Relaxed structures: MnIrB4

Films of MnIrB4 with (110) faces were cut to different thicknesses. Each has the bulk's composition, and bare surfaces. Indices refer to the conventional cell of the ordered crystal (Pmm2). The in-plane lattice was held at the bulk's, and all atoms relaxed.

The (110) surface of MnIrB4 (Pmm2), 4.8 Å film, relaxed in PBE (GPAW) (doubtful):
12
Lattice="3.9444 0 0 0 5.4143 0 0 0 16.4509" pbc="T T F"
B 1.38 2.264 6.692
B 2.526 5.015 6.69
Ir 3.393 1.454 7.038
B 2.522 3.421 7.12
Mn 0.613 4.217 7.11
B 1.4 0.67 7.434
B 1.4 3.841 9.016
Mn 0.613 0.295 9.341
B 2.522 1.091 9.33
Ir 3.393 3.057 9.413
B 1.38 2.247 9.759
B 2.526 4.911 9.761

The (110) surface of MnIrB4 (Pmm2), 7.3 Å film, relaxed in PBE (GPAW) (doubtful):
18
Lattice="3.9444 0 0 0 5.4143 0 0 0 18.8759" pbc="T T F"
B 1.37 2.281 6.678
B 2.514 4.978 6.666
Ir 3.37 1.436 7.039
Mn 0.592 4.185 7.13
B 2.498 3.422 7.288
B 1.391 0.646 7.442
B 1.465 3.82 8.931
B 2.509 1.045 8.987
Mn 0.649 0.301 9.438
Ir 3.432 3.008 9.438
B 1.465 2.196 9.945
B 2.509 4.97 9.889
B 1.391 5.369 11.434
B 2.498 2.594 11.588
Mn 0.592 1.83 11.746
Ir 3.37 4.58 11.837
B 2.514 1.037 12.21
B 1.37 3.735 12.198

The (110) surface of MnIrB4 (Pmm2), 9.7 Å film, relaxed in PBE (GPAW) (doubtful):
24
Lattice="3.9444 0 0 0 5.4143 0 0 0 21.3008" pbc="T T F"
B 1.361 2.266 6.67
B 2.506 4.975 6.657
Ir 3.361 1.428 7.045
Mn 0.594 4.179 7.123
B 2.492 3.409 7.246
B 1.381 0.634 7.444
B 1.452 3.799 8.916
B 2.501 1.021 8.976
Mn 0.639 0.278 9.466
Ir 3.421 2.987 9.458
B 1.451 2.166 9.946
B 2.507 4.954 9.889
B 2.507 2.565 11.412
B 1.451 5.354 11.355
Mn 0.639 1.827 11.835
Ir 3.421 4.533 11.843
B 2.501 1.084 12.325
B 1.452 3.721 12.384
B 1.381 1.471 13.857
B 2.492 4.11 14.055
Mn 0.594 3.34 14.178
Ir 3.361 0.677 14.256
B 2.506 2.544 14.644
B 1.361 5.253 14.631
